Relaxed structures: In2AlGaSe4

Biaxial strain was applied to In2AlGaSe4 in the (010) plane. Positive strain is tensile. Indices refer to the conventional cell of the ordered crystal (P1). The atoms and the rest of the lattice relaxed, so that the only stress is the imposed one.

In2AlGaSe4 (P1), -1.6% biaxial strain in the (010) plane, relaxed in PBEsol (VASP):
8
Lattice="1.3896 -5.9066 0.0145 1.5094 3.3774 5.084 -6.7332 0.0023 -0.0077" pbc="T T T"
Se -6.021 -1.375 0.828
In -2.196 -0.608 0.997
Se -2.915 -3.798 1.78
Al 1.766 -2.767 2.488
Ga -5.597 0.246 2.611
Se -0.925 1.304 3.315
In -1.641 -1.937 4.074
Se 2.194 -1.173 4.269

In2AlGaSe4 (P1), -0.8% biaxial strain in the (010) plane, relaxed in PBEsol (VASP):
8
Lattice="1.4009 -5.9551 0.0067 1.5198 3.412 5.0512 -6.7879 0.0024 -0.0063" pbc="T T T"
Se -6.074 -1.375 0.823
In -2.202 -0.584 1.003
Se -2.959 -3.832 1.757
Al 1.781 -2.787 2.461
Ga -5.645 0.255 2.602
Se -0.915 1.327 3.3
In -1.67 -1.984 4.022
Se 2.214 -1.183 4.237

In2AlGaSe4 (P1), +0.8% biaxial strain in the (010) plane, relaxed in PBEsol (VASP):
8
Lattice="1.4235 -6.0512 -0.0086 1.5354 3.4777 4.9953 -6.8974 0.0024 0.0058" pbc="T T T"
Se -6.178 -1.377 0.823
In -2.213 -0.57 1.001
Se -3.046 -3.903 1.728
Al -5.088 -2.827 2.416
Ga 1.154 0.266 2.589
Se -0.899 1.369 3.269
In -1.73 -2.035 3.964
Se 2.246 -1.208 4.179

In2AlGaSe4 (P1), +1.6% biaxial strain in the (010) plane, relaxed in PBEsol (VASP):
8
Lattice="1.4348 -6.0992 -0.0231 1.5617 3.5218 4.9652 -6.952 0.0026 -0.0131" pbc="T T T"
Se 0.698 -1.388 0.821
In -2.232 -0.362 1.089
Se -3.098 -3.934 1.647
Al -5.124 -2.84 2.374
Ga 1.171 0.275 2.568
Se -0.866 1.396 3.286
In -1.727 -2.248 3.817
Se -4.645 -1.199 4.114

In2AlGaSe4 (P1), +1.6% biaxial strain in the (010) plane, other dimensions held, relaxed in PBEsol (VASP):
8
Lattice="1.4348 -6.0992 -0.0004 1.5538 3.4999 5.0227 -6.9521 0.0024 -0.0027" pbc="T T T"
Se -6.22 -1.383 0.841
In -2.209 -0.557 1.003
Se -3.086 -3.941 1.741
Al -5.127 -2.852 2.425
Ga 1.168 0.269 2.611
Se -0.883 1.384 3.286
In -1.762 -2.083 3.98
Se 2.264 -1.224 4.191
